Relaxed structures: VZnGa2

Superlattices of VZnGa2 and VZnAl2 were built with (001) interfaces. Each has n planes of Ga and then n of Al, and n was varied. Each stands free: its atoms and lattice relaxed, so the two kinds of layer share one in-plane lattice. The two pure crystals are given unstrained, in the same structure.

VZnAlGa (I-4m2), 1 + 1 superlattice, relaxed in PBEsol (VASP):
{"group": "I-4m2", "cell": {"a": 3.659, "c": 8.353}, "sites": [["Al", "2b", 0, 0, 0.5], ["Ga", "2c", 0, 0.5, 0.25], ["V", "2a", 0, 0, 0], ["Zn", "2d", 0, 0.5, 0.75]]}

VZnAlGa (Pmm2), 2 + 2 superlattice, relaxed in PBEsol (VASP):
{"group": "Pmm2", "cell": {"a": 3.641, "b": 3.65, "c": 8.462}, "sites": [["Al", "1c", 0.5, 0, 0.2493], ["Al", "1d", 0.5, 0.5, 0.9996], ["Ga", "1a", 0, 0, 0.4975], ["Ga", "1b", 0, 0.5, 0.7521], ["V", "1a", 0, 0, 0.0002], ["V", "1d", 0.5, 0.5, 0.5017], ["Zn", "1b", 0, 0.5, 0.2469], ["Zn", "1c", 0.5, 0, 0.7526]]}

VZnAlGa (I-4m2), 3 + 3 superlattice, relaxed in r2SCAN (VASP):
{"group": "I-4m2", "cell": {"a": 3.658, "c": 25.441}, "sites": [["Al", "2c", 0, 0.5, 0.25], ["Al", "4e", 0, 0, 0.3323], ["Ga", "2a", 0, 0, 0], ["Ga", "4f", 0, 0.5, 0.5847], ["V", "2b", 0, 0, 0.5], ["V", "4e", 0, 0, 0.167], ["Zn", "2d", 0, 0.5, 0.75], ["Zn", "4f", 0, 0.5, 0.0845]]}

VZnAlGa (I-4m2), 3 + 3 superlattice, relaxed in PBEsol (VASP):
{"group": "I-4m2", "cell": {"a": 3.649, "c": 25.32}, "sites": [["Al", "2c", 0, 0.5, 0.25], ["Al", "4e", 0, 0, 0.3328], ["Ga", "2a", 0, 0, 0], ["Ga", "4f", 0, 0.5, 0.5844], ["V", "2b", 0, 0, 0.5], ["V", "4e", 0, 0, 0.1668], ["Zn", "2d", 0, 0.5, 0.75], ["Zn", "4f", 0, 0.5, 0.0842]]}

VZnAlGa (Pmm2), 4 + 4 superlattice, relaxed in r2SCAN (VASP):
{"group": "Pmm2", "cell": {"a": 3.651, "b": 3.656, "c": 17.03}, "sites": [["Al", "1a", 0, 0, 0.2487], ["Al", "1b", 0, 0.5, 0.373], ["Al", "1c", 0.5, 0, 0.1253], ["Al", "1d", 0.5, 0.5, 0.0022], ["Ga", "1a", 0, 0, 0.7515], ["Ga", "1b", 0, 0.5, 0.878], ["Ga", "1c", 0.5, 0, 0.6244], ["Ga", "1d", 0.5, 0.5, 0.4959], ["V", "1a", 0, 0, 0.0009], ["V", "1a", 0, 0, 0.4996], ["V", "1d", 0.5, 0.5, 0.2492], ["V", "1d", 0.5, 0.5, 0.7511], ["Zn", "1b", 0, 0.5, 0.1253], ["Zn", "1b", 0, 0.5, 0.6251], ["Zn", "1c", 0.5, 0, 0.3721], ["Zn", "1c", 0.5, 0, 0.8776]]}

VZnAlGa (Pmm2), 4 + 4 superlattice, relaxed in PBEsol (VASP):
{"group": "Pmm2", "cell": {"a": 3.642, "b": 3.647, "c": 16.951}, "sites": [["Al", "1a", 0, 0, 0.2489], ["Al", "1b", 0, 0.5, 0.3736], ["Al", "1c", 0.5, 0, 0.125], ["Al", "1d", 0.5, 0.5, 0.0013], ["Ga", "1a", 0, 0, 0.7513], ["Ga", "1b", 0, 0.5, 0.8773], ["Ga", "1c", 0.5, 0, 0.6248], ["Ga", "1d", 0.5, 0.5, 0.4972], ["V", "1a", 0, 0, 0.0005], ["V", "1a", 0, 0, 0.5], ["V", "1d", 0.5, 0.5, 0.2493], ["V", "1d", 0.5, 0.5, 0.7511], ["Zn", "1b", 0, 0.5, 0.1248], ["Zn", "1b", 0, 0.5, 0.6252], ["Zn", "1c", 0.5, 0, 0.3727], ["Zn", "1c", 0.5, 0, 0.8771]]}

VZnAl2 (I-4m2), relaxed in PBEsol (VASP):
{"group": "I-4m2", "cell": {"a": 3.66, "c": 8.416}, "sites": [["Al", "2b", 0, 0, 0.5], ["Al", "2c", 0, 0.5, 0.25], ["V", "2a", 0, 0, 0], ["Zn", "2d", 0, 0.5, 0.75]]}
